Relaxed structures: MgCdZn2Se4

In MgCdZn2Se4, a fraction x of the Se atoms was replaced by S. Every composition used one cell of 8 atoms with 4 of these sites, and the atoms and the lattice relaxed.

MgCdZn2Se4 (I-42m), relaxed in HSE06 (our DFT code):
{"group": "I-42m", "cell": {"a": 5.85, "c": 11.841}, "sites": [["Cd", "2b", 0, 0, 0.5], ["Mg", "2a", 0, 0, 0], ["Se", "8i", 0.244, 0.244, 0.8665], ["Zn", "4d", 0, 0.5, 0.25]]}

MgCdZn2Se4 (I-42m), relaxed in vdW-DF2 (VASP):
{"group": "I-42m", "cell": {"a": 6.038, "c": 12.17}, "sites": [["Cd", "2b", 0, 0, 0.5], ["Mg", "2a", 0, 0, 0], ["Se", "8i", 0.2406, 0.2406, 0.8677], ["Zn", "4d", 0, 0.5, 0.25]]}

MgCdZn2Se4 (I-42m), relaxed in CAM-B3LYP (our DFT code):
{"group": "I-42m", "cell": {"a": 5.851, "c": 11.828}, "sites": [["Cd", "2b", 0, 0, 0.5], ["Mg", "2a", 0, 0, 0], ["Se", "8i", 0.2436, 0.2436, 0.8669], ["Zn", "4d", 0, 0.5, 0.25]]}

MgCdZn2Se4 (I-42m), relaxed in BLYP (SIESTA):
{"group": "I-42m", "cell": {"a": 5.985, "c": 11.982}, "sites": [["Cd", "2b", 0, 0, 0.5], ["Mg", "2a", 0, 0, 0], ["Se", "8i", 0.2437, 0.2437, 0.8661], ["Zn", "4d", 0, 0.5, 0.25]]}

MgCdZn2Se3S (Cm), relaxed in HSE06 (our DFT code):
{"group": "Cm", "cell": {"a": 8.196, "b": 8.158, "c": 7.136, "beta": 124.98}, "sites": [["Cd", "2a", 0.0095, 0.5, 0.0049], ["Mg", "2a", 0.4955, 0.5, 0.0085], ["S", "2a", 0.3896, 0.5, 0.2674], ["Se", "2a", 0.377, 0, 0.2657], ["Se", "4b", 0.3663, 0.2568, 0.7323], ["Zn", "4b", 0.4979, 0.2581, 0.4944]]}

MgCdZn2Se3S (Cm), relaxed in PBEsol (our DFT code):
{"group": "Cm", "cell": {"a": 8.109, "b": 8.063, "c": 7.087, "beta": 124.89}, "sites": [["Cd", "2a", 0.0098, 0.5, 0.005], ["Mg", "2a", 0.4952, 0.5, 0.009], ["S", "2a", 0.3894, 0.5, 0.27], ["Se", "2a", 0.3791, 0, 0.2676], ["Se", "4b", 0.3654, 0.2559, 0.73], ["Zn", "4b", 0.4978, 0.2583, 0.4942]]}

MgCdZn2Se3S (Cm), relaxed in r2SCAN (our DFT code):
{"group": "Cm", "cell": {"a": 8.16, "b": 8.119, "c": 7.115, "beta": 124.91}, "sites": [["Cd", "2a", 0.4901, 0, 0.9948], ["Mg", "2a", 0.0045, 0, 0.9916], ["S", "2a", 0.1092, 0, 0.7308], ["Se", "2a", 0.1226, 0.5, 0.7331], ["Se", "4b", 0.1346, 0.243, 0.2692], ["Zn", "4b", 0.0023, 0.2418, 0.5056]]}

MgCdZn2Se3S (Cm), relaxed in r2SCAN+D3(BJ)-ATM (our DFT code):
{"group": "Cm", "cell": {"a": 8.125, "b": 8.083, "c": 7.088, "beta": 124.89}, "sites": [["Cd", "2a", 0.49, 0, 0.9948], ["Mg", "2a", 0.0045, 0, 0.9916], ["S", "2a", 0.1091, 0, 0.7307], ["Se", "2a", 0.1227, 0.5, 0.7331], ["Se", "4b", 0.1346, 0.2429, 0.2692], ["Zn", "4b", 0.0023, 0.2419, 0.5057]]}

MgCdZn2Se3S (Cm), relaxed in CAM-B3LYP (our DFT code):
{"group": "Cm", "cell": {"a": 8.196, "b": 8.164, "c": 7.132, "beta": 124.99}, "sites": [["Cd", "2a", 0.009, 0.5, 0.0047], ["Mg", "2a", 0.4957, 0.5, 0.0082], ["S", "2a", 0.3899, 0.5, 0.2667], ["Se", "2a", 0.3761, 0, 0.2649], ["Se", "4b", 0.3667, 0.2572, 0.7331], ["Zn", "4b", 0.498, 0.2577, 0.4947]]}

MgCdZn2Se2S2 (C2), relaxed in PBEsol (our DFT code):
{"group": "C2", "cell": {"a": 12.797, "b": 5.643, "c": 5.655, "beta": 116.2}, "sites": [["Cd", "2b", 0, 0.4855, 0.5], ["Mg", "2a", 0, 0.0187, 0], ["S", "4c", 0.1354, 0.2442, 0.8904], ["Se", "4c", 0.1342, 0.7552, 0.3782], ["Zn", "4c", 0.2499, 0.9985, 0.7664]]}

MgCdZn2Se2S2 (C2), relaxed in r2SCAN (our DFT code):
{"group": "C2", "cell": {"a": 12.844, "b": 5.682, "c": 5.692, "beta": 116.18}, "sites": [["Cd", "2b", 0, 0.4854, 0.5], ["Mg", "2a", 0, 0.0174, 0], ["S", "4c", 0.135, 0.2431, 0.8919], ["Se", "4c", 0.1339, 0.7568, 0.377], ["Zn", "4c", 0.25, 0.9988, 0.7661]]}

MgCdZn2Se2S2 (C2), relaxed in vdW-DF2 (VASP):
{"group": "C2", "cell": {"a": 13.193, "b": 5.877, "c": 5.885, "beta": 116.25}, "sites": [["Cd", "2b", 0, 0.4861, 0.5], ["Mg", "2a", 0, 0.0187, 0], ["S", "4c", 0.133, 0.2395, 0.8935], ["Se", "4c", 0.1321, 0.7602, 0.3718], ["Zn", "4c", 0.2499, 0.998, 0.7667]]}

MgCdZn2Se2S2 (C2), relaxed in r2SCAN+D3(BJ)-ATM (our DFT code):
{"group": "C2", "cell": {"a": 12.797, "b": 5.657, "c": 5.668, "beta": 116.16}, "sites": [["Cd", "2b", 0, 0.4852, 0.5], ["Mg", "2a", 0, 0.0175, 0], ["S", "4c", 0.1351, 0.243, 0.892], ["Se", "4c", 0.1339, 0.7569, 0.3768], ["Zn", "4c", 0.25, 0.9988, 0.7661]]}

MgCdZn2Se2S2 (C2), relaxed in CAM-B3LYP (our DFT code):
{"group": "C2", "cell": {"a": 12.871, "b": 5.713, "c": 5.72, "beta": 116.26}, "sites": [["Cd", "2b", 0, 0.4866, 0.5], ["Mg", "2a", 0, 0.0168, 0], ["S", "4c", 0.1337, 0.2427, 0.8908], ["Se", "4c", 0.1328, 0.757, 0.3756], ["Zn", "4c", 0.25, 0.9986, 0.7651]]}

MgCdZn2Se2S2 (C2), relaxed in BLYP (SIESTA):
{"group": "C2", "cell": {"a": 13.084, "b": 5.828, "c": 5.846, "beta": 116.5}, "sites": [["Cd", "2b", 0, 0.4872, 0.5], ["Mg", "2a", 0, 0.0148, 0], ["S", "4c", 0.1343, 0.243, 0.8911], ["Se", "4c", 0.1342, 0.7569, 0.3773], ["Zn", "4c", 0.2499, 0.4991, 0.2316]]}

MgCdZn2SeS3 (Cm), relaxed in HSE06 (our DFT code):
{"group": "Cm", "cell": {"a": 7.964, "b": 8.003, "c": 6.953, "beta": 124.85}, "sites": [["Cd", "2a", 0.4956, 0, 0.0051], ["Mg", "2a", 0.0129, 0, 0.0085], ["S", "2a", 0.1081, 0, 0.7311], ["S", "4b", 0.1333, 0.2434, 0.2669], ["Se", "2a", 0.1239, 0.5, 0.7327], ["Zn", "4b", 0.4965, 0.2579, 0.4944]]}

MgCdZn2SeS3 (Cm), relaxed in PBEsol (our DFT code):
{"group": "Cm", "cell": {"a": 7.869, "b": 7.916, "c": 6.903, "beta": 124.72}, "sites": [["Cd", "2a", 0.4954, 0, 0.0051], ["Mg", "2a", 0.0138, 0, 0.009], ["S", "2a", 0.1079, 0, 0.7284], ["S", "4b", 0.1342, 0.2448, 0.2692], ["Se", "2a", 0.122, 0.5, 0.7307], ["Zn", "4b", 0.4963, 0.2581, 0.4942]]}

MgCdZn2SeS3 (Cm), relaxed in r2SCAN (our DFT code):
{"group": "Cm", "cell": {"a": 7.926, "b": 7.967, "c": 6.933, "beta": 124.76}, "sites": [["Cd", "2a", 0.4954, 0, 0.0054], ["Mg", "2a", 0.0128, 0, 0.0083], ["S", "2a", 0.107, 0, 0.7292], ["S", "4b", 0.1342, 0.2432, 0.2685], ["Se", "2a", 0.1233, 0.5, 0.7314], ["Zn", "4b", 0.4965, 0.258, 0.4944]]}

MgCdZn2SeS3 (Cm), relaxed in r2SCAN+D3(BJ)-ATM (our DFT code):
{"group": "Cm", "cell": {"a": 7.892, "b": 7.935, "c": 6.907, "beta": 124.74}, "sites": [["Cd", "2a", 0.4954, 0, 0.0054], ["Mg", "2a", 0.0128, 0, 0.0083], ["S", "2a", 0.1068, 0, 0.7291], ["S", "4b", 0.1342, 0.2431, 0.2686], ["Se", "2a", 0.1235, 0.5, 0.7314], ["Zn", "4b", 0.4965, 0.258, 0.4943]]}

MgCdZn2SeS3 (Cm), relaxed in CAM-B3LYP (our DFT code):
{"group": "Cm", "cell": {"a": 7.973, "b": 8.006, "c": 6.954, "beta": 124.88}, "sites": [["Cd", "2a", 0.4958, 0, 0.0048], ["Mg", "2a", 0.0123, 0, 0.0081], ["S", "2a", 0.1081, 0, 0.7318], ["S", "4b", 0.133, 0.2429, 0.2662], ["Se", "2a", 0.1247, 0.5, 0.7336], ["Zn", "4b", 0.4966, 0.2575, 0.4947]]}

MgCdZn2S4 (I-42m), relaxed in vdW-DF2 (VASP):
{"group": "I-42m", "cell": {"a": 5.72, "c": 11.525}, "sites": [["Cd", "2b", 0, 0, 0.5], ["Mg", "2a", 0, 0, 0], ["S", "8i", 0.2389, 0.2389, 0.8671], ["Zn", "4d", 0, 0.5, 0.25]]}

MgCdZn2S4 (I-42m), relaxed in CAM-B3LYP (our DFT code):
{"group": "I-42m", "cell": {"a": 5.582, "c": 11.279}, "sites": [["Cd", "2b", 0, 0, 0.5], ["Mg", "2a", 0, 0, 0], ["S", "8i", 0.2422, 0.2422, 0.8665], ["Zn", "4d", 0, 0.5, 0.25]]}

MgCdZn2S4 (I-42m), relaxed in BLYP (SIESTA):
{"group": "I-42m", "cell": {"a": 5.696, "c": 11.458}, "sites": [["Cd", "2b", 0, 0, 0.5], ["Mg", "2a", 0, 0, 0], ["S", "8i", 0.2425, 0.2425, 0.8655], ["Zn", "4d", 0, 0.5, 0.25]]}
